Relaxed structures: In2AlAs3

Films of In2AlAs3 with (100) faces were cut to different thicknesses. Each has the bulk's composition, and bare surfaces. Indices refer to the conventional cell of the ordered crystal (I-4m2). On the cubic axes of the simpler crystal in which Al and In aren't told apart, (100) is of the type {110}. The in-plane lattice was held at the bulk's, and all atoms relaxed.

The (100) surface of In2AlAs3 (I-4m2), 4.2 Å film, relaxed in r2SCAN (VASP):
12
Lattice="4.2128 0 0 0 17.8892 0 0 0 15.1048" pbc="T T F"
As 2.106 14.979 6.14
As 2.106 9.113 6.246
As 2.106 3.417 6.36
In 0 16.085 7.189
Al 0 4.291 7.33
In 0 10.255 7.262
In 2.106 1.31 7.843
Al 2.106 13.236 7.775
In 2.106 7.14 7.916
As 0 12.361 8.745
As 0 0.169 8.859
As 0 6.034 8.965
